Relaxed structures: ZrTa2WC4

Films of ZrTa2WC4 with (11-20) faces were cut to different thicknesses. Each has the bulk's composition, and bare surfaces. The in-plane lattice was held at the bulk's, and all atoms relaxed.

ZrTa2WC4 (R3m), relaxed in PBEsol:
{"group": "R3m", "cell": {"a": 3.157, "c": 30.918}, "sites": [["C", "3a", 0, 0, 0.2546], ["C", "3a", 0, 0, 0.4974], ["C", "3a", 0, 0, 0.7484], ["C", "3a", 0, 0, 0.9997], ["Ta", "3a", 0, 0, 0.1233], ["Ta", "3a", 0, 0, 0.3741], ["W", "3a", 0, 0, 0.6265], ["Zr", "3a", 0, 0, 0.876]]}

ZrTa2WC4 (R3m), relaxed in r2SCAN+D3(BJ)-ATM:
{"group": "R3m", "cell": {"a": 3.169, "c": 31.035}, "sites": [["C", "3a", 0, 0, 0.0002], ["C", "3a", 0, 0, 0.2517], ["C", "3a", 0, 0, 0.5027], ["C", "3a", 0, 0, 0.7453], ["Ta", "3a", 0, 0, 0.626], ["Ta", "3a", 0, 0, 0.8767], ["W", "3a", 0, 0, 0.3735], ["Zr", "3a", 0, 0, 0.124]]}

The (11-20) surface of ZrTa2WC4 (R3m), 4.7 Å film, relaxed in r2SCAN:
24
Lattice="10.5254 -0.0003 0 -0.9579 5.416 0 0 0 16.157" pbc="T T F"
C 5.381 0.122 6.47
C 2.217 1.184 6.495
C -0.452 2.755 6.478
Zr 3.293 3.355 6.51
C 7.208 4.114 6.496
Ta 9.095 0.732 6.68
Ta 6.29 2.066 6.659
W 0.427 4.649 6.776
C 10.498 0.001 8.079
Zr 3.844 0.642 8.079
C 7.67 1.402 8.079
W 1.018 1.935 8.079
C 4.842 2.755 8.079
Ta 8.582 3.42 8.079
C 1.874 3.956 8.079
Ta 5.74 4.8 8.079
W 0.427 4.649 9.381
Ta 9.095 0.732 9.477
Ta 6.29 2.066 9.498
Zr 3.293 3.355 9.647
C 5.381 0.122 9.687
C 2.217 1.184 9.662
C -0.452 2.755 9.679
C 7.208 4.114 9.661

The (11-20) surface of ZrTa2WC4 (R3m), 4.7 Å film, relaxed in PBEsol:
24
Lattice="10.4659 0 0 -0.9523 5.3845 0 0 0 16.157" pbc="T T F"
C 5.341 0.103 6.482
C 2.204 1.184 6.5
C -0.449 2.734 6.484
Zr 3.289 3.34 6.525
C 7.168 4.083 6.497
Ta 9.048 0.719 6.675
Ta 6.254 2.05 6.662
W 0.42 4.646 6.774
C 10.437 0.007 8.079
Zr 3.817 0.642 8.079
C 7.631 1.386 8.079
W 0.995 1.951 8.079
C 4.814 2.731 8.079
Ta 8.539 3.393 8.079
C 1.865 3.945 8.079
Ta 5.71 4.765 8.079
W 0.42 4.646 9.383
Ta 9.048 0.719 9.482
Ta 6.254 2.05 9.495
Zr 3.289 3.34 9.632
C 5.341 0.103 9.675
C 2.204 1.184 9.657
C -0.449 2.734 9.673
C 7.168 4.083 9.66

The (11-20) surface of ZrTa2WC4 (R3m), 6.3 Å film, relaxed in r2SCAN:
32
Lattice="10.5254 -0.0003 0 -0.9579 5.416 0 0 0 17.7356" pbc="T T F"
C 5.363 0.097 6.476
C 2.179 1.164 6.502
C -0.455 2.752 6.513
Zr 3.357 3.417 6.47
C 7.226 4.092 6.522
Ta 9.125 0.701 6.713
Ta 6.269 2.036 6.681
W 0.406 4.695 6.854
W 0.965 2.017 7.905
Zr 3.82 0.664 8.024
C 4.835 2.742 7.971
Ta 8.597 3.384 7.986
C 1.875 3.981 8.011
Ta 5.765 4.767 7.953
C 10.503 0.029 8.096
C 7.668 1.372 8.055
C 10.024 2.737 9.64
Ta 9.076 0.676 9.749
C 2.354 1.273 9.724
Zr 3.341 3.372 9.712
C 7.189 4.08 9.68
C 5.314 0.034 9.764
Ta 6.244 2.059 9.783
W 0.486 4.725 9.83
W 0.885 1.987 10.882
Ta 8.646 3.409 11.023
Ta 5.79 4.744 11.055
C 0.024 0.044 11.222
C 7.705 1.384 11.214
C 1.7 3.872 11.233
Zr 3.836 0.709 11.265
C 4.884 2.805 11.26

The (11-20) surface of ZrTa2WC4 (R3m), 6.3 Å film, relaxed in PBEsol:
32
Lattice="10.4659 0 0 -0.9523 5.3845 0 0 0 17.7356" pbc="T T F"
C 5.332 0.097 6.482
C 2.167 1.165 6.509
C -0.45 2.736 6.512
Zr 3.325 3.383 6.501
C 7.188 4.066 6.52
Ta 9.08 0.693 6.716
Ta 6.238 2.029 6.689
W 0.403 4.672 6.847
Zr 3.8 0.66 8.027
W 0.956 2.008 7.957
C 4.805 2.724 7.993
Ta 8.55 3.366 8.008
C 1.861 3.967 8.032
Ta 5.73 4.739 7.974
C 10.45 0.023 8.114
C 7.626 1.364 8.069
C 9.974 2.715 9.622
C 5.281 0.031 9.742
Ta 9.027 0.674 9.728
C 2.337 1.275 9.704
Zr 3.324 3.352 9.708
C 7.15 4.056 9.667
Ta 6.206 2.047 9.762
W 0.48 4.701 9.778
W 0.879 1.98 10.888
Ta 8.604 3.385 11.019
Ta 5.762 4.721 11.047
C 0.026 0.044 11.223
Zr 3.801 0.691 11.235
C 7.664 1.374 11.216
C 1.691 3.857 11.227
C 4.856 2.789 11.254

The (11-20) surface of ZrTa2WC4 (R3m), 7.9 Å film, relaxed in r2SCAN:
40
Lattice="10.5254 -0.0003 0 -0.9579 5.416 0 0 0 19.3141" pbc="T T F"
C -0.459 2.714 6.44
Zr 3.315 3.401 6.441
C 5.387 0.106 6.477
C 2.273 1.282 6.482
C 7.208 4.047 6.501
Ta 9.124 0.736 6.701
Ta 6.322 2.08 6.674
W 0.389 4.537 6.792
W 1.033 1.875 7.846
Zr 3.854 0.664 7.983
C 4.839 2.752 7.977
Ta 8.62 3.429 8.03
C 1.801 3.966 8.036
Ta 5.743 4.779 7.958
C 10.5 0.025 8.066
C 7.688 1.387 8.081
C 5.315 0.022 9.657
Ta 9.084 0.781 9.657
C 2.261 1.314 9.657
Ta 6.279 2.07 9.657
C 10.003 2.729 9.657
Zr 3.292 3.358 9.657
C 7.177 4.11 9.657
W 0.326 4.831 9.657
C 10.5 0.025 11.248
C 7.688 1.387 11.233
Zr 3.854 0.664 11.331
C 4.839 2.752 11.337
Ta 8.62 3.429 11.284
C 1.801 3.966 11.278
Ta 5.743 4.779 11.356
W 1.033 1.875 11.468
W 0.389 4.537 12.522
Ta 9.124 0.736 12.613
Ta 6.322 2.08 12.64
C 5.387 0.106 12.837
C 2.273 1.282 12.832
C 7.208 4.047 12.813
C -0.459 2.714 12.874
Zr 3.315 3.401 12.873

The (11-20) surface of ZrTa2WC4 (R3m), 7.9 Å film, relaxed in PBEsol:
40
Lattice="10.4659 0 0 -0.9523 5.3845 0 0 0 19.3141" pbc="T T F"
C 5.356 0.118 6.479
C 2.213 1.178 6.461
C -0.461 2.736 6.468
Zr 3.287 3.347 6.505
C 7.175 4.056 6.513
Ta 9.08 0.726 6.72
Ta 6.264 2.051 6.689
W 0.392 4.628 6.812
W 0.991 1.956 7.887
Zr 3.808 0.646 8.001
C 4.81 2.726 8.005
Ta 8.556 3.399 8.025
Ta 5.711 4.751 7.983
C -0.004 0.018 8.109
C 7.642 1.373 8.087
C 1.814 3.962 8.055
C 5.294 0.012 9.657
Ta 9.054 0.733 9.657
C 2.228 1.314 9.657
Ta 6.234 2.047 9.657
C -0.448 2.692 9.657
Zr 3.297 3.335 9.657
C 7.154 4.076 9.657
W 0.404 4.684 9.657
C -0.004 0.018 11.205
C 7.642 1.373 11.228
Zr 3.808 0.646 11.313
C 4.81 2.726 11.309
Ta 8.556 3.399 11.289
C 1.814 3.962 11.26
Ta 5.711 4.751 11.331
W 0.991 1.956 11.427
W 0.392 4.628 12.502
Ta 9.08 0.726 12.594
Ta 6.264 2.051 12.625
C 5.356 0.118 12.835
C -0.461 2.736 12.846
Zr 3.287 3.347 12.809
C 7.175 4.056 12.801
C 2.213 1.178 12.853

The (11-20) surface of ZrTa2WC4 (R3m), 7.9 Å film, relaxed in r2SCAN+D3(BJ)-ATM:
40
Lattice="10.5058 -0.0002 0 -0.9561 5.4058 0 0 0 19.3141" pbc="T T F"
C -0.458 2.711 6.44
Zr 3.306 3.391 6.445
C 5.377 0.105 6.478
C 2.267 1.279 6.485
C 7.195 4.04 6.503
Ta 9.107 0.736 6.702
Ta 6.31 2.075 6.675
W 0.388 4.533 6.794
W 1.03 1.872 7.853
Zr 3.846 0.662 7.986
C 4.83 2.746 7.981
Ta 8.605 3.423 8.033
C 1.797 3.959 8.04
Ta 5.733 4.77 7.962
C 10.481 0.025 8.069
C 7.674 1.384 8.084
C 5.305 0.022 9.657
Ta 9.068 0.776 9.657
C 2.259 1.312 9.657
Ta 6.267 2.066 9.657
C 9.986 2.724 9.657
Zr 3.286 3.351 9.657
C 7.163 4.102 9.657
W 0.327 4.82 9.657
C 10.481 0.025 11.245
C 7.674 1.384 11.23
Zr 3.846 0.662 11.328
C 4.83 2.746 11.334
Ta 8.605 3.423 11.281
C 1.797 3.959 11.274
Ta 5.733 4.77 11.352
W 1.03 1.872 11.462
W 0.388 4.533 12.52
Ta 9.107 0.736 12.612
Ta 6.31 2.075 12.639
C 5.377 0.105 12.836
C 2.267 1.279 12.83
C 7.195 4.04 12.812
C -0.458 2.711 12.874
Zr 3.306 3.391 12.869
